Relaxed structures from a DFT study of Hf on Sb's site in Sb2Te3 (R-3m)

They can include metastable forms and reference structures, such as a clean host or a free molecule. Learned potentials proposed many of the starting structures, and made any amorphous part.

A periodic cell (HfSb19Te30, charge +1), relaxed in r2SCAN+rVV10:
50
Lattice="10.7161 -3.7122 0 -4.2864 2.4748 -10.3073 0 14.8487 0" pbc="T T T"
Te -2.164 6.189 -10.269
Te 2.141 6.171 -10.292
Te 6.423 6.183 -10.284
Te -0.003 9.894 -10.284
Te 4.277 9.901 -10.305
Te 0.083 2.42 -10.235
Te 4.187 2.427 -10.205
Te 2.164 13.715 -10.25
Hf 2.137 1.229 -8.518
Sb -2.144 16.103 -8.357
Sb 6.404 1.233 -8.28
Sb -0.033 4.967 -8.305
Sb 4.282 4.951 -8.295
Sb 2.149 8.647 -8.335
Sb -2.136 8.66 -8.295
Sb 6.449 8.661 -8.324
Sb 4.293 12.336 -8.339
Sb 0.032 12.352 -8.343
Te 4.139 0.069 -6.752
Te 2.105 3.561 -6.768
Te 0.107 14.911 -6.783
Te -2.168 3.727 -6.595
Te 6.412 3.73 -6.601
Te -0.005 7.424 -6.609
Te 4.285 7.434 -6.626
Te 2.132 11.141 -6.632
Te -2.137 11.176 -6.618
Te 6.418 11.157 -6.642
Te 6.431 -1.223 -3.759
Te 0.035 2.492 -3.665
Te 4.306 2.493 -3.656
Te 8.589 2.467 -3.671
Te 6.448 6.156 -3.679
Te 0.007 9.88 -3.659
Te 4.286 9.888 -3.695
Te 8.62 9.917 -3.716
Te 2.156 13.597 -3.697
Te 2.165 6.178 -3.643
Sb 8.572 -2.47 -2.055
Sb 6.443 8.612 -2.054
Sb 4.273 12.371 -2.051
Sb 2.102 1.247 -1.976
Sb 6.422 1.259 -2.021
Sb 0.034 5.021 -1.967
Sb 0.01 12.377 -1.96
Sb 4.282 4.942 -1.902
Sb 8.579 4.956 -1.94
Sb 2.13 8.688 -1.944
Te -0.004 0.015 -0.008
Te 2.149 11.16 -0.008

A periodic cell (HfSb37Te57, charge +1), relaxed in r2SCAN+rVV10:
95
Lattice="-4.2864 9.8991 -10.3073 -15.0026 3.7122 0 -4.2864 12.3739 10.3073" pbc="T T T"
Te -4.288 9.894 -10.297
Sb -17.158 12.358 -8.329
Sb -12.875 12.351 -8.339
Sb -8.579 12.355 -8.333
Te -14.998 11.128 -6.657
Te -17.142 14.84 -6.656
Te -12.855 14.824 -6.669
Te -4.286 7.418 -6.648
Te -10.713 11.129 -6.649
Te -6.425 11.126 -6.649
Te -8.569 14.821 -6.644
Te -4.298 9.902 -3.656
Te -12.86 17.317 -3.686
Te -10.718 6.184 -3.635
Te -6.432 6.193 -3.638
Te -17.138 9.906 -3.639
Te -12.847 9.901 -3.621
Te -8.563 9.889 -3.638
Te -15.005 13.599 -3.629
Te -10.712 13.606 -3.623
Te -6.42 13.618 -3.637
Te -17.164 17.314 -3.625
Te -8.562 17.313 -3.621
Sb -4.278 4.911 -1.987
Sb -12.854 4.953 -1.963
Sb -6.423 8.661 -1.975
Sb -17.135 12.369 -1.986
Sb -8.604 12.402 -1.994
Sb -19.293 16.102 -1.974
Sb -14.976 16.106 -1.966
Sb -12.849 19.821 -1.961
Sb -8.553 19.802 -1.953
Sb -8.573 4.951 -1.941
Sb -14.981 8.665 -1.943
Sb -10.699 8.652 -1.941
Sb -12.863 12.359 -1.915
Sb -10.698 16.118 -1.935
Sb -6.41 16.099 -1.928
Sb -17.154 19.81 -1.927
Te -10.717 3.707 0.009
Te -6.426 3.712 0.013
Te -2.14 3.71 0.014
Te -12.855 7.423 0.008
Te -8.57 7.418 0.019
Te -15.012 11.14 0.007
Te -10.707 11.132 0.02
Te -12.856 14.837 0.031
Te -8.579 14.839 0.018
Te -19.29 18.553 0.021
Te -15.008 18.564 0.029
Te -10.726 18.556 0.012
Te -21.436 22.269 0.017
Te -17.15 22.266 0.012
Te -12.866 22.263 0.01
Te -4.297 7.544 0.094
Te -6.333 11.06 0.104
Te -17.239 14.794 0.097
Hf -4.305 9.886 1.804
Sb -15.013 6.161 1.972
Sb -10.732 6.168 1.959
Sb -6.442 6.15 1.982
Sb -17.171 9.87 1.967
Sb -12.89 9.894 1.964
Sb -8.602 9.882 1.988
Sb -15.002 13.609 1.995
Sb -10.728 13.607 1.991
Sb -6.455 13.599 1.988
Sb -17.139 17.334 1.991
Sb -12.878 17.312 1.984
Sb -8.597 17.314 1.979
Sb -19.305 21.017 1.976
Sb -15.001 21.026 1.986
Sb -10.731 21.021 1.982
Te -17.285 12.445 3.517
Te -19.292 15.929 3.515
Te -15.022 8.658 3.636
Te -10.74 8.662 3.635
Te -6.316 8.712 3.564
Te -12.867 12.369 3.668
Te -8.589 12.37 3.672
Te -14.998 16.084 3.679
Te -10.723 16.09 3.67
Te -6.439 16.078 3.654
Te -17.145 19.797 3.667
Te -12.855 19.793 3.669
Te -15.004 11.13 6.694
Te -10.727 11.135 6.671
Te -6.431 11.146 6.675
Te -17.158 14.845 6.667
Te -12.868 14.85 6.675
Te -8.582 14.865 6.68
Te -19.297 18.564 6.677
Sb -15.004 13.621 8.352
Sb -10.733 13.599 8.362
Sb -6.401 13.604 8.361

A periodic cell (HfSb37Te57, charge +1), relaxed in r2SCAN+rVV10:
95
Lattice="-4.2864 9.8991 -10.3073 -15.0026 3.7122 0 -4.2864 12.3739 10.3073" pbc="T T T"
Te -4.288 9.895 -10.298
Sb -17.148 12.366 -8.306
Sb -12.868 12.362 -8.317
Sb -8.579 12.363 -8.313
Te -4.29 7.42 -6.614
Te -15.005 11.131 -6.613
Te -10.722 11.129 -6.611
Te -6.432 11.13 -6.614
Te -17.15 14.845 -6.611
Te -12.856 14.843 -6.622
Te -8.574 14.833 -6.607
Te -10.715 6.181 -3.666
Te -6.436 6.193 -3.668
Te -17.135 9.908 -3.673
Te -12.851 9.897 -3.658
Te -8.563 9.886 -3.67
Te -4.286 9.896 -3.693
Te -14.998 13.596 -3.665
Te -10.705 13.603 -3.66
Te -6.412 13.609 -3.67
Te -17.157 17.312 -3.666
Te -12.868 17.314 -3.654
Te -8.581 17.315 -3.663
Sb -12.86 4.944 -1.978
Sb -8.583 4.942 -1.952
Sb -4.286 4.901 -2.009
Sb -10.716 8.649 -1.955
Sb -14.991 8.655 -1.961
Sb -6.436 8.655 -1.996
Sb -17.14 12.368 -2
Sb -8.61 12.396 -2.008
Sb -19.293 16.092 -1.993
Sb -14.961 16.112 -1.997
Sb -6.423 16.098 -1.952
Sb -17.161 19.803 -1.951
Sb -12.86 19.822 -1.96
Sb -8.562 19.794 -1.969
Sb -12.871 12.354 -1.929
Sb -10.699 16.104 -1.937
Te -10.717 3.707 0.012
Te -6.427 3.712 0.018
Te -2.146 3.713 0.017
Te -12.857 7.421 0.009
Te -8.572 7.419 0.018
Te -15.007 11.136 0.007
Te -10.71 11.133 0.021
Te -12.867 14.841 0.026
Te -8.574 14.839 0.02
Te -19.293 18.554 0.011
Te -15.011 18.552 0.023
Te -10.724 18.555 0.014
Te -21.436 22.27 0.013
Te -17.15 22.268 0.008
Te -12.863 22.269 0.016
Te -4.291 7.541 0.099
Te -6.332 11.071 0.103
Te -17.255 14.783 0.104
Hf -4.295 9.892 1.819
Sb -15.008 6.172 1.989
Sb -10.725 6.179 1.982
Sb -6.435 6.167 1.993
Sb -17.159 9.879 1.993
Sb -12.875 9.898 1.984
Sb -8.587 9.888 2.004
Sb -15.003 13.615 2.004
Sb -10.725 13.611 2
Sb -6.443 13.599 2
Sb -17.138 17.327 1.996
Sb -12.865 17.318 1.997
Sb -8.588 17.32 1.991
Sb -19.298 21.021 1.994
Sb -14.999 21.032 1.995
Sb -10.722 21.032 1.997
Te -17.281 12.44 3.548
Te -19.294 15.933 3.547
Te -6.308 8.725 3.55
Te -15.017 8.658 3.683
Te -10.726 8.662 3.687
Te -12.876 12.376 3.694
Te -8.589 12.373 3.704
Te -15.005 16.087 3.707
Te -10.722 16.088 3.701
Te -6.438 16.072 3.686
Te -17.15 19.789 3.691
Te -12.861 19.799 3.696
Te -15.008 11.133 6.644
Te -10.721 11.136 6.639
Te -6.435 11.13 6.639
Te -17.153 14.841 6.628
Te -12.858 14.846 6.642
Te -8.572 14.857 6.642
Te -19.29 18.555 6.641
Sb -15.008 13.612 8.333
Sb -6.405 13.596 8.349
Sb -10.737 13.595 8.353

A periodic cell (HfSb19Te30, charge +1), relaxed in HSE06:
50
Lattice="10.7161 -3.7122 0 -4.2864 2.4748 -10.3073 0 14.8487 0" pbc="T T T"
Te -2.154 6.19 -10.278
Te 2.14 6.174 -10.298
Te 6.423 6.183 -10.292
Te -0.004 9.896 -10.287
Te 4.281 9.902 -10.303
Te 0.084 2.42 -10.23
Te 4.183 2.429 -10.206
Te 2.163 13.713 -10.248
Hf 2.146 1.221 -8.551
Sb 4.284 12.346 -8.351
Sb 0.038 12.356 -8.35
Sb -2.139 16.098 -8.367
Sb 6.391 1.232 -8.292
Sb 4.281 4.942 -8.301
Sb -0.026 4.962 -8.311
Sb 2.145 8.643 -8.347
Sb -2.132 8.66 -8.312
Sb 6.458 8.659 -8.333
Te 4.138 0.064 -6.77
Te 2.107 3.557 -6.81
Te 0.118 14.919 -6.818
Te 4.292 7.444 -6.673
Te 2.134 11.139 -6.672
Te -2.13 11.166 -6.66
Te 6.405 11.151 -6.692
Te -2.172 3.726 -6.639
Te 6.421 3.729 -6.639
Te -0.016 7.432 -6.648
Te 6.436 -1.227 -3.719
Te 4.28 9.892 -3.668
Te 8.604 9.914 -3.661
Te 2.164 13.588 -3.655
Te 0.026 2.482 -3.619
Te 4.315 2.493 -3.607
Te 8.588 2.473 -3.642
Te 2.15 6.184 -3.583
Te 6.455 6.175 -3.638
Te 0.01 9.878 -3.616
Sb 8.564 -2.471 -2.036
Sb 2.097 1.247 -1.975
Sb 6.426 1.257 -2.011
Sb 0.024 5.023 -1.961
Sb 6.431 8.615 -2.042
Sb 4.278 12.369 -2.035
Sb 4.287 4.949 -1.89
Sb 8.58 4.955 -1.929
Sb 2.134 8.699 -1.932
Sb 0.014 12.379 -1.949
Te -0.002 0.012 -0.01
Te 2.142 11.157 -0.012

A periodic cell (HfSb19Te30, net moment 1 μB), relaxed in HSE06:
50
Lattice="10.7161 -3.7122 0 -4.2864 2.4748 -10.3073 0 14.8487 0" pbc="T T T"
Te -2.155 6.192 -10.272
Te 2.144 6.175 -10.294
Te 6.423 6.194 -10.284
Te 0.004 9.909 -10.279
Te 4.285 9.919 -10.292
Te 2.158 13.731 -10.255
Te 0.087 2.418 -10.245
Te 4.177 2.442 -10.205
Hf 2.136 1.237 -8.547
Sb 6.468 8.679 -8.354
Sb -2.144 16.112 -8.364
Sb 6.392 1.242 -8.293
Sb -0.011 4.951 -8.313
Sb 4.302 4.96 -8.302
Sb 2.163 8.648 -8.347
Sb -2.11 8.667 -8.317
Sb 0.033 12.366 -8.345
Sb 4.283 12.36 -8.347
Te 4.127 0.094 -6.769
Te 2.116 3.56 -6.8
Te 0.108 14.936 -6.813
Te 6.429 3.742 -6.653
Te -0.006 7.422 -6.658
Te 4.299 7.447 -6.673
Te 2.132 11.145 -6.671
Te -2.125 11.182 -6.666
Te 6.405 11.17 -6.691
Te -2.18 3.742 -6.643
Te 6.438 -1.226 -3.709
Te 4.277 9.877 -3.655
Te 8.608 9.927 -3.659
Te 2.158 13.597 -3.65
Te 0.025 2.484 -3.62
Te 4.309 2.509 -3.606
Te 8.588 2.486 -3.621
Te 2.147 6.188 -3.564
Te 6.449 6.176 -3.626
Te 0.012 9.884 -3.605
Sb 8.546 -2.475 -2.016
Sb 2.08 1.267 -1.973
Sb 6.414 1.269 -2.008
Sb 6.42 8.608 -2.047
Sb 4.273 12.375 -2.032
Sb 4.273 4.947 -1.861
Sb 0.021 5.02 -1.949
Sb 8.581 4.967 -1.91
Sb 2.12 8.697 -1.914
Sb 0.008 12.394 -1.948
Te 10.71 -3.689 -0.005
Te 2.149 11.173 -0.007

A periodic cell (HfSb19Te30, charge +1), relaxed in DD-RSH-CAM:
50
Lattice="10.7161 -3.7122 0 -4.2864 2.4748 -10.3073 0 14.8487 0" pbc="T T T"
Te -2.157 6.19 -10.275
Te 2.14 6.173 -10.297
Te 6.423 6.182 -10.29
Te -0.007 9.895 -10.285
Te 4.28 9.9 -10.303
Te 0.081 2.422 -10.227
Te 4.185 2.432 -10.204
Te 2.165 13.711 -10.246
Hf 2.146 1.222 -8.538
Sb -2.142 16.099 -8.359
Sb 6.393 1.233 -8.284
Sb 4.282 4.945 -8.292
Sb -0.029 4.966 -8.303
Sb 2.144 8.644 -8.339
Sb -2.134 8.662 -8.303
Sb 6.457 8.659 -8.327
Sb 4.285 12.345 -8.344
Sb 0.035 12.355 -8.344
Te 2.103 3.552 -6.786
Te 0.121 14.92 -6.793
Te 4.132 0.067 -6.744
Te 6.404 11.152 -6.66
Te -2.173 3.726 -6.6
Te 6.42 3.73 -6.604
Te -0.016 7.433 -6.615
Te 4.292 7.447 -6.64
Te 2.133 11.139 -6.638
Te -2.133 11.168 -6.625
Te 6.435 -1.226 -3.756
Te 8.59 2.472 -3.675
Te 6.457 6.17 -3.675
Te 4.282 9.892 -3.704
Te 8.61 9.912 -3.697
Te 2.165 13.584 -3.689
Te 0.027 2.487 -3.649
Te 4.316 2.496 -3.635
Te 2.156 6.185 -3.616
Te 0.011 9.877 -3.647
Sb 8.564 -2.471 -2.046
Sb 2.101 1.243 -1.981
Sb 6.428 1.254 -2.017
Sb 0.023 5.02 -1.966
Sb 6.432 8.617 -2.049
Sb 0.013 12.378 -1.958
Sb 4.28 12.367 -2.043
Sb 4.288 4.952 -1.899
Sb 8.579 4.955 -1.937
Sb 2.136 8.695 -1.941
Te -0.003 0.013 -0.011
Te 2.143 11.156 -0.011

A periodic cell (HfSb19Te30, net moment 1 μB), relaxed in DD-RSH-CAM:
50
Lattice="10.7161 -3.7122 0 -4.2864 2.4748 -10.3073 0 14.8487 0" pbc="T T T"
Te -2.157 6.191 -10.267
Te 2.145 6.173 -10.292
Te 6.424 6.193 -10.281
Te 0.002 9.908 -10.276
Te 4.283 9.918 -10.293
Te 2.159 13.725 -10.259
Te 0.082 2.42 -10.246
Te 4.18 2.447 -10.206
Hf 2.135 1.236 -8.534
Sb -2.147 16.113 -8.354
Sb 6.392 1.243 -8.284
Sb -0.014 4.954 -8.303
Sb 4.3 4.964 -8.292
Sb 2.16 8.65 -8.336
Sb -2.115 8.669 -8.304
Sb 6.466 8.679 -8.345
Sb 0.03 12.366 -8.339
Sb 4.282 12.359 -8.338
Te 2.115 3.55 -6.781
Te 0.111 14.936 -6.792
Te 4.12 0.096 -6.747
Te 6.404 11.172 -6.664
Te -2.181 3.742 -6.61
Te 6.426 3.741 -6.622
Te -0.006 7.423 -6.63
Te 4.3 7.452 -6.644
Te 2.129 11.145 -6.643
Te -2.128 11.185 -6.637
Te 6.437 -1.225 -3.739
Te 6.451 6.168 -3.657
Te 4.281 9.878 -3.684
Te 8.612 9.926 -3.688
Te 2.159 13.597 -3.678
Te 0.023 2.49 -3.644
Te 4.308 2.513 -3.628
Te 8.592 2.484 -3.646
Te 2.154 6.192 -3.589
Te 0.014 9.881 -3.631
Sb 6.424 8.61 -2.056
Sb 8.549 -2.474 -2.027
Sb 2.086 1.264 -1.98
Sb 6.415 1.266 -2.017
Sb 0.02 5.014 -1.952
Sb 0.009 12.392 -1.961
Sb 4.275 12.373 -2.042
Sb 4.276 4.952 -1.874
Sb 8.581 4.966 -1.92
Sb 2.125 8.694 -1.925
Te 10.708 -3.688 -0.007
Te 2.15 11.175 -0.007
